Relaxed structures: V3Ru3Ga2

Films of V3Ru3Ga2 with (11-20) faces were cut to different thicknesses. Each has the bulk's composition, and bare surfaces. Indices refer to the conventional cell of the ordered crystal (R3m). On the cubic axes of the simpler crystal in which V and Ru aren't told apart, (11-20) is of the type {110}. The in-plane lattice was held at the bulk's, and all atoms relaxed.

The (11-20) surface of V3Ru3Ga2 (R3m), 4.2 Å film, relaxed in r2SCAN:
16
Lattice="7.3257 -0.0033 0 -2.4367 6.9052 0 0 0 15.1033" pbc="T T F"
Ga 3.654 5.296 5.94
Ga 1.175 1.731 6.282
V 1.233 6.731 6.355
Ru -1.274 6.04 6.499
Ru 6.014 0.812 6.722
V -0.929 3.362 6.727
Ru 1.393 4.318 6.74
V 3.579 2.832 6.881
V 2.361 6.284 8.222
Ru 2.611 0.866 8.363
Ru 4.795 4.265 8.381
V -2.147 6.815 8.376
Ru -0.055 2.587 8.605
V 2.451 3.279 8.748
Ga -0.044 5.183 8.821
Ga 4.873 1.843 9.163

The (11-20) surface of V3Ru3Ga2 (R3m), 4.2 Å film, relaxed in PBEsol:
16
Lattice="7.298 -0.0002 0 -2.4245 6.8708 0 0 0 15.1033" pbc="T T F"
Ga 3.677 5.251 5.995
Ga 1.139 1.732 6.246
V 1.269 6.72 6.374
Ru -1.236 6.013 6.498
Ru 5.988 0.847 6.706
V -0.97 3.373 6.772
Ru 1.399 4.297 6.756
V 3.537 2.745 6.861
V 2.324 6.18 8.242
Ru 2.611 0.862 8.347
V -2.183 6.808 8.332
Ru 4.775 4.282 8.397
Ru -0.023 2.578 8.606
V 2.482 3.285 8.73
Ga -0.073 5.168 8.857
Ga 4.889 1.815 9.109

The (11-20) surface of V3Ru3Ga2 (R3m), 6.3 Å film, relaxed in r2SCAN:
24
Lattice="7.3257 -0.0033 0 -2.4367 6.9052 0 0 0 17.2065" pbc="T T F"
Ga 3.694 5.289 6.15
Ga 1.199 1.697 6.283
V 3.643 2.703 6.519
Ru 6.075 0.882 6.589
Ru 1.4 4.275 6.642
Ru -1.247 6.042 6.596
V -1.216 3.489 6.672
V 1.299 6.878 6.658
V 0.029 0.008 8.603
Ru 2.493 0.882 8.603
Ga 4.889 1.726 8.603
Ru 0.054 2.558 8.603
V 2.499 3.329 8.603
Ru 4.81 4.291 8.603
Ga 0.009 5.175 8.603
V 2.494 5.981 8.603
V -1.216 3.489 10.534
V 1.299 6.878 10.549
Ru 6.075 0.882 10.618
Ru 1.4 4.275 10.564
Ru -1.247 6.042 10.61
V 3.643 2.703 10.687
Ga 1.199 1.697 10.923
Ga 3.694 5.289 11.056

The (11-20) surface of V3Ru3Ga2 (R3m), 6.3 Å film, relaxed in PBEsol:
24
Lattice="7.298 -0.0002 0 -2.4245 6.8708 0 0 0 17.2065" pbc="T T F"
Ga 3.672 5.268 6.127
Ga 1.196 1.683 6.27
V 3.627 2.694 6.537
Ru 6.052 0.881 6.603
Ru -1.247 6.007 6.603
V -1.198 3.471 6.696
Ru 1.391 4.25 6.651
V 1.297 6.834 6.672
V 0.036 0.019 8.603
Ru 2.481 0.878 8.603
Ga 4.868 1.729 8.603
Ru 0.069 2.548 8.603
V 2.499 3.316 8.603
Ru 4.787 4.288 8.603
Ga 0.013 5.154 8.603
V 2.5 5.955 8.603
V -1.198 3.471 10.511
V 1.297 6.834 10.535
Ru 6.052 0.881 10.603
Ru 1.391 4.25 10.555
Ru -1.247 6.007 10.603
V 3.627 2.694 10.67
Ga 1.196 1.683 10.936
Ga 3.672 5.268 11.08

The (11-20) surface of V3Ru3Ga2 (R3m), 8.4 Å film, relaxed in r2SCAN:
32
Lattice="7.3257 -0.0033 0 -2.4367 6.9052 0 0 0 19.3098" pbc="T T F"
Ga 3.736 5.271 6.065
Ga 1.157 1.704 6.27
Ru 6.066 0.862 6.592
V 3.553 2.736 6.595
V -1.218 3.482 6.625
Ru -1.249 6.055 6.583
V 1.29 6.881 6.573
Ru 1.451 4.253 6.686
V 2.506 6.02 8.448
Ru 2.49 0.888 8.546
V 0.043 0.005 8.583
Ga 4.887 1.741 8.647
Ru 0.023 2.582 8.582
Ru 4.863 4.303 8.57
Ga 0.024 5.18 8.607
V 2.503 3.377 8.73
V 1.285 6.83 10.58
Ru 6.081 0.85 10.74
Ga 1.243 1.727 10.703
V -1.175 3.457 10.727
Ga 3.669 5.193 10.663
Ru -1.196 6.035 10.728
Ru 1.272 4.34 10.764
V 3.724 2.567 10.861
Ru 2.67 0.8 12.624
V 0.001 0.029 12.684
Ru -0.031 2.602 12.727
V 2.508 3.428 12.736
Ru 4.847 4.315 12.718
V 2.334 6.189 12.714
Ga -0.061 5.157 13.04
Ga 4.954 1.818 13.244

The (11-20) surface of V3Ru3Ga2 (R3m), 8.4 Å film, relaxed in PBEsol:
32
Lattice="7.298 -0.0002 0 -2.4245 6.8708 0 0 0 19.3098" pbc="T T F"
Ga 3.708 5.248 6.046
Ga 1.146 1.697 6.244
Ru 6.04 0.858 6.608
V 3.531 2.724 6.623
V -1.206 3.46 6.644
Ru -1.258 6.032 6.597
V 1.281 6.837 6.581
Ru 1.446 4.226 6.698
Ru 2.481 0.889 8.54
V 2.511 5.99 8.452
V 0.058 0.006 8.596
Ru 0.037 2.568 8.581
Ru 4.845 4.291 8.572
Ga 0.031 5.156 8.609
Ga 4.874 1.739 8.651
V 2.503 3.365 8.76
V 1.291 6.801 10.55
Ru 6.058 0.856 10.738
Ga 1.243 1.72 10.701
V -1.154 3.441 10.714
Ga 3.662 5.174 10.659
Ru -1.175 6.004 10.729
Ru 1.268 4.324 10.77
V 3.724 2.555 10.858
Ru 2.659 0.79 12.612
V 0.006 0.024 12.666
Ru -0.045 2.596 12.713
V 2.494 3.402 12.729
Ru 4.828 4.293 12.702
V 2.319 6.16 12.687
Ga -0.067 5.132 13.066
Ga 4.92 1.813 13.264

The (11-20) surface of V3Ru3Ga2 (R3m), 10.5 Å film, relaxed in r2SCAN:
40
Lattice="7.3257 -0.0033 0 -2.4367 6.9052 0 0 0 21.4131" pbc="T T F"
Ga 3.742 5.263 6.085
Ga 1.179 1.712 6.307
V 3.598 2.719 6.543
Ru 6.082 0.857 6.58
V 6.089 3.49 6.63
Ru -1.232 6.054 6.573
V 1.301 6.87 6.607
Ru 1.427 4.278 6.673
V 2.496 6.011 8.467
V 0.044 0 8.556
Ru 2.505 0.886 8.584
Ga 4.904 1.724 8.609
Ru 0.018 2.587 8.586
Ru 4.851 4.301 8.571
Ga 0.01 5.191 8.62
V 2.48 3.378 8.653
Ru 6.082 0.863 10.707
Ga 1.236 1.724 10.707
V 3.711 2.608 10.707
V -1.219 3.456 10.707
Ru 1.268 4.339 10.707
Ga 3.648 5.216 10.707
Ru -1.224 6.047 10.707
V 1.261 6.893 10.707
Ru 2.505 0.886 12.829
Ga 4.904 1.724 12.804
Ru 0.018 2.587 12.827
V 2.48 3.378 12.76
Ru 4.851 4.301 12.842
Ga 0.01 5.191 12.793
V 0.044 0 12.857
V 2.496 6.011 12.946
Ru 1.427 4.278 14.74
Ru 6.082 0.857 14.833
V 6.089 3.49 14.783
Ru -1.232 6.054 14.84
V 1.301 6.87 14.806
V 3.598 2.719 14.87
Ga 1.179 1.712 15.106
Ga 3.742 5.263 15.328

The (11-20) surface of V3Ru3Ga2 (R3m), 10.5 Å film, relaxed in PBEsol:
40
Lattice="7.298 -0.0002 0 -2.4245 6.8708 0 0 0 21.4131" pbc="T T F"
Ga 3.715 5.247 6.081
Ga 1.17 1.703 6.296
Ru 6.054 0.86 6.6
V 3.578 2.712 6.582
Ru -1.237 6.026 6.589
V 1.296 6.841 6.634
V -1.221 3.473 6.66
Ru 1.424 4.25 6.694
V 2.496 5.981 8.484
V 0.053 0.002 8.565
Ru 2.495 0.885 8.586
Ga 4.889 1.72 8.625
Ru 0.028 2.572 8.594
Ru 4.831 4.288 8.582
Ga 0.012 5.167 8.626
V 2.473 3.365 8.675
Ru 6.068 0.862 10.707
Ga 1.237 1.709 10.707
V 3.699 2.594 10.707
V 6.082 3.436 10.707
Ru 1.261 4.313 10.707
Ga 3.64 5.192 10.707
Ru -1.211 6.014 10.707
V 1.268 6.848 10.707
V 2.473 3.365 12.738
V 0.053 0.002 12.849
Ru 2.495 0.885 12.827
Ga 4.889 1.72 12.788
Ru 0.028 2.572 12.819
Ru 4.831 4.288 12.831
Ga 0.012 5.167 12.788
V 2.496 5.981 12.929
Ru 1.424 4.25 14.719
Ru 6.054 0.86 14.813
V 3.578 2.712 14.831
V -1.221 3.473 14.753
Ru -1.237 6.026 14.824
V 1.296 6.841 14.78
Ga 1.17 1.703 15.117
Ga 3.715 5.247 15.332
